Relaxed structures: ZrTa2WC4

The outermost plane of Ta on both faces of a (11-20) film of ZrTa2WC4 was replaced by V, Nb or Hf. The film has 40 atoms in its cell. They relaxed, at the in-plane lattice that an earlier step gave it.

A (11-20) film of ZrTa2WC4, about 8 Å thick, relaxed in PBEsol:
40
Lattice="10.4659 0 0 -0.9523 5.3845 0 0 0 19.3141" pbc="T T F"
C 5.357 0.121 6.479
C 2.213 1.177 6.46
C -0.462 2.736 6.469
Zr 3.284 3.344 6.507
C 7.175 4.06 6.514
Ta 9.079 0.726 6.721
Ta 6.263 2.05 6.69
W 0.393 4.631 6.812
W 0.99 1.958 7.888
Zr 3.808 0.646 8.001
C 4.81 2.726 8.005
Ta 8.555 3.399 8.023
Ta 5.711 4.751 7.982
C -0.002 0.017 8.11
C 7.642 1.373 8.087
C 1.815 3.962 8.055
C 5.295 0.012 9.657
Ta 9.056 0.731 9.657
C 2.225 1.314 9.657
Ta 6.234 2.047 9.657
C -0.444 2.691 9.657
Zr 3.298 3.334 9.657
C 7.155 4.075 9.657
W 0.407 4.672 9.657
C -0.002 0.017 11.204
C 7.642 1.373 11.227
Zr 3.808 0.646 11.313
C 4.81 2.726 11.309
Ta 8.555 3.399 11.291
C 1.815 3.962 11.259
Ta 5.711 4.751 11.332
W 0.99 1.958 11.426
W 0.393 4.631 12.502
Ta 9.079 0.726 12.593
Ta 6.263 2.05 12.625
C 5.357 0.121 12.836
C -0.462 2.736 12.845
Zr 3.284 3.344 12.807
C 7.175 4.06 12.8
C 2.213 1.177 12.855

A (11-20) film of ZrTa2WC4, about 8 Å thick, relaxed in r2SCAN:
40
Lattice="10.4659 0 0 -0.9523 5.3845 0 0 0 19.3141" pbc="T T F"
C -0.457 2.705 6.42
Zr 3.286 3.372 6.425
C 5.356 0.104 6.462
C 2.257 1.266 6.466
C 7.168 4.027 6.49
Ta 9.073 0.734 6.688
Ta 6.285 2.065 6.66
W 0.391 4.531 6.78
W 1.021 1.874 7.845
Zr 3.831 0.656 7.98
C 4.812 2.734 7.973
Ta 8.577 3.408 8.025
C 1.791 3.944 8.034
Ta 5.71 4.75 7.952
C 10.442 0.025 8.064
C 7.646 1.378 8.078
C 5.282 0.022 9.657
Ta 9.034 0.766 9.657
C 2.25 1.307 9.657
Ta 6.243 2.058 9.657
C 9.957 2.714 9.657
Zr 3.273 3.337 9.657
C 7.135 4.085 9.657
W 0.329 4.796 9.657
C 10.442 0.025 11.25
C 7.646 1.378 11.236
Zr 3.831 0.656 11.334
C 4.812 2.734 11.341
Ta 8.577 3.408 11.289
C 1.791 3.944 11.28
Ta 5.71 4.75 11.362
W 1.021 1.874 11.469
W 0.391 4.531 12.534
Ta 9.073 0.734 12.626
Ta 6.285 2.065 12.654
C 2.257 1.266 12.849
C 7.168 4.027 12.824
C 5.356 0.104 12.852
C -0.457 2.705 12.894
Zr 3.286 3.372 12.889

A (11-20) film of ZrTa2WC4, about 8 Å thick, with V for the outermost Ta, relaxed in PBEsol:
40
Lattice="10.4659 0 0 -0.9523 5.3845 0 0 0 19.3922" pbc="T T F"
C 5.44 0.311 6.537
C 2.229 1.16 6.506
C 9.968 2.694 6.593
Zr 3.255 3.267 6.558
C 7.197 4.148 6.632
V 9.047 0.728 6.9
V 6.236 2.01 6.879
W 0.391 4.647 6.853
W 0.934 1.969 7.927
C 4.814 2.724 8.043
Ta 8.507 3.387 8.04
Ta 5.737 4.766 8.027
C 10.464 0.003 8.141
Zr 3.815 0.633 8.05
C 7.643 1.375 8.118
C 1.823 3.955 8.09
C 5.306 0.009 9.696
Ta 9.081 0.719 9.696
C 2.233 1.279 9.696
Ta 6.222 2.048 9.696
C -0.422 2.669 9.696
Zr 3.311 3.317 9.696
C 7.152 4.073 9.696
W 0.466 4.559 9.696
C 10.464 0.003 11.252
Zr 3.815 0.633 11.342
C 7.643 1.375 11.275
C 4.814 2.724 11.349
C 1.823 3.955 11.302
Ta 8.507 3.387 11.352
Ta 5.737 4.766 11.365
W 0.934 1.969 11.465
V 9.047 0.728 12.492
V 6.236 2.01 12.513
W 0.391 4.647 12.539
C 9.968 2.694 12.799
Zr 3.255 3.267 12.835
C 7.197 4.148 12.76
C 5.44 0.311 12.855
C 2.229 1.16 12.886

A (11-20) film of ZrTa2WC4, about 8 Å thick, with V for the outermost Ta, relaxed in r2SCAN:
40
Lattice="10.4659 0 0 -0.9523 5.3845 0 0 0 19.3922" pbc="T T F"
C 5.466 0.264 6.512
C 2.222 1.209 6.518
C 9.973 2.764 6.52
Zr 3.223 3.267 6.516
C 7.052 3.803 6.587
V 9.158 0.971 6.834
W 0.385 4.662 6.832
V 6.238 2.015 6.881
W 0.909 1.993 7.949
Zr 3.821 0.626 8.032
C 4.801 2.714 8.04
Ta 8.479 3.428 8.016
Ta 5.734 4.75 7.982
C 10.457 0.012 8.115
C 7.675 1.372 8.096
C 1.833 3.964 8.081
Ta 9.12 0.7 9.696
C 2.245 1.25 9.696
Ta 6.252 2.034 9.696
C -0.463 2.701 9.696
Zr 3.32 3.308 9.696
C 7.157 4.083 9.696
W 0.54 4.529 9.696
C 4.377 5.38 9.696
C 10.457 0.012 11.278
C 7.675 1.372 11.296
C 1.833 3.964 11.312
Zr 3.821 0.626 11.36
W 0.909 1.993 11.443
C 4.801 2.714 11.352
Ta 8.479 3.428 11.376
Ta 5.734 4.75 11.41
V 6.238 2.015 12.511
V 9.158 0.971 12.558
W 0.385 4.662 12.56
C 7.052 3.803 12.805
C 5.466 0.264 12.88
C 2.222 1.209 12.875
C 9.973 2.764 12.872
Zr 3.223 3.267 12.877

A (11-20) film of ZrTa2WC4, about 8 Å thick, with Nb for the outermost Ta, relaxed in PBEsol:
40
Lattice="10.4659 0 0 -0.9523 5.3845 0 0 0 19.3922" pbc="T T F"
C 5.346 0.087 6.524
C 2.205 1.178 6.503
C -0.446 2.765 6.511
Zr 3.282 3.36 6.549
C 7.173 4.047 6.562
Nb 6.254 2.048 6.718
Nb 9.089 0.73 6.751
W 0.401 4.64 6.856
W 0.98 1.962 7.935
Zr 3.808 0.653 8.042
C 4.806 2.728 8.047
Ta 5.716 4.753 8.016
C 7.639 1.37 8.124
Ta 8.547 3.389 8.057
C 1.819 3.966 8.101
C 0.003 0.007 8.153
C 5.296 0.015 9.696
Ta 9.053 0.725 9.696
C 2.226 1.314 9.696
Ta 6.23 2.042 9.696
C -0.448 2.69 9.696
Zr 3.304 3.337 9.696
C 7.16 4.07 9.696
W 0.419 4.67 9.696
C 0.003 0.007 11.239
Zr 3.808 0.653 11.35
C 7.639 1.37 11.268
C 4.806 2.728 11.346
Ta 8.547 3.389 11.336
C 1.819 3.966 11.291
Ta 5.716 4.753 11.376
W 0.98 1.962 11.458
W 0.401 4.64 12.537
Nb 9.089 0.73 12.641
Nb 6.254 2.048 12.674
Zr 3.282 3.36 12.843
C 7.173 4.047 12.83
C 5.346 0.087 12.868
C 2.205 1.178 12.889
C -0.446 2.765 12.881

A (11-20) film of ZrTa2WC4, about 8 Å thick, with Nb for the outermost Ta, relaxed in r2SCAN:
40
Lattice="10.4659 0 0 -0.9523 5.3845 0 0 0 19.3922" pbc="T T F"
C 5.336 0.051 6.507
C 2.245 1.251 6.509
C -0.442 2.738 6.465
Zr 3.292 3.386 6.465
C 7.162 4.008 6.537
Nb 9.083 0.746 6.717
Nb 6.282 2.077 6.681
W 0.409 4.553 6.825
W 1.011 1.881 7.886
Zr 3.834 0.663 8.02
C 4.807 2.736 8.021
Ta 5.712 4.754 7.982
C 10.45 0.013 8.105
C 7.642 1.377 8.12
Ta 8.568 3.398 8.058
C 1.796 3.948 8.08
C 5.284 0.023 9.696
Ta 9.027 0.759 9.696
C 2.247 1.308 9.696
Ta 6.237 2.058 9.696
C 9.956 2.713 9.696
Zr 3.28 3.336 9.696
C 7.14 4.081 9.696
W 0.339 4.794 9.696
C 10.45 0.013 11.287
C 7.642 1.377 11.272
Ta 8.568 3.398 11.334
C 1.796 3.948 11.312
Zr 3.834 0.663 11.373
C 4.807 2.736 11.372
Ta 5.712 4.754 11.41
W 1.011 1.881 11.506
W 0.409 4.553 12.567
Nb 9.083 0.746 12.676
Nb 6.282 2.077 12.711
C 5.336 0.051 12.885
C 2.245 1.251 12.883
C -0.442 2.738 12.927
Zr 3.292 3.386 12.927
C 7.162 4.008 12.856

A (11-20) film of ZrTa2WC4, about 8 Å thick, with Hf for the outermost Ta, relaxed in PBEsol:
40
Lattice="10.4659 0 0 -0.9523 5.3845 0 0 0 19.3922" pbc="T T F"
C 2.176 1.187 6.493
C 4.351 5.377 6.546
Hf 9.104 0.712 6.627
Hf 6.235 2.027 6.573
C -0.436 2.818 6.564
Zr 3.277 3.361 6.557
C 7.195 4.052 6.612
W 0.414 4.683 6.887
W 0.983 2.003 7.975
C 4.803 2.714 8.032
Ta 5.707 4.738 8.021
Zr 3.811 0.652 8.052
C 7.643 1.371 8.096
Ta 8.52 3.401 8.068
C 1.843 3.98 8.103
C 0.009 0.016 8.163
C 5.313 0.013 9.696
Ta 9.075 0.725 9.696
C 2.228 1.316 9.696
Ta 6.208 2.035 9.696
C -0.444 2.698 9.696
Zr 3.311 3.333 9.696
C 7.161 4.061 9.696
W 0.458 4.633 9.696
C 0.009 0.016 11.229
Zr 3.811 0.652 11.34
C 7.643 1.371 11.296
Ta 8.52 3.401 11.325
C 1.843 3.98 11.289
W 0.983 2.003 11.417
C 4.803 2.714 11.36
Ta 5.707 4.738 11.371
W 0.414 4.683 12.505
Hf 9.104 0.712 12.765
Hf 6.235 2.027 12.819
C -0.436 2.818 12.828
Zr 3.277 3.361 12.835
C 7.195 4.052 12.781
C 4.351 5.377 12.847
C 2.176 1.187 12.9

A (11-20) film of ZrTa2WC4, about 8 Å thick, with Hf for the outermost Ta, relaxed in r2SCAN:
40
Lattice="10.4659 0 0 -0.9523 5.3845 0 0 0 19.3922" pbc="T T F"
C 2.183 1.191 6.453
Hf 6.235 2.028 6.539
C -0.444 2.816 6.548
Zr 3.264 3.358 6.517
C 4.359 5.38 6.521
Hf 9.103 0.719 6.592
C 7.194 4.053 6.594
W 0.414 4.684 6.867
W 0.994 1.996 7.935
Zr 3.813 0.651 8.034
C 4.804 2.716 8.009
Ta 8.511 3.409 8.038
Ta 5.7 4.74 7.992
C 0.011 0.015 8.143
C 7.648 1.374 8.078
C 1.838 3.975 8.087
C 5.317 0.017 9.696
Ta 9.095 0.734 9.696
C 2.221 1.316 9.696
Ta 6.212 2.034 9.696
C -0.447 2.708 9.696
Zr 3.308 3.327 9.696
C 7.167 4.057 9.696
W 0.457 4.595 9.696
C 0.011 0.015 11.249
C 7.648 1.374 11.314
C 1.838 3.975 11.305
Zr 3.813 0.651 11.358
C 4.804 2.716 11.383
Ta 8.511 3.409 11.354
Ta 5.7 4.74 11.4
W 0.994 1.996 11.458
W 0.414 4.684 12.525
Hf 9.103 0.719 12.8
C -0.444 2.816 12.844
C 7.194 4.053 12.798
C 2.183 1.191 12.939
Hf 6.235 2.028 12.854
Zr 3.264 3.358 12.875
C 4.359 5.38 12.871
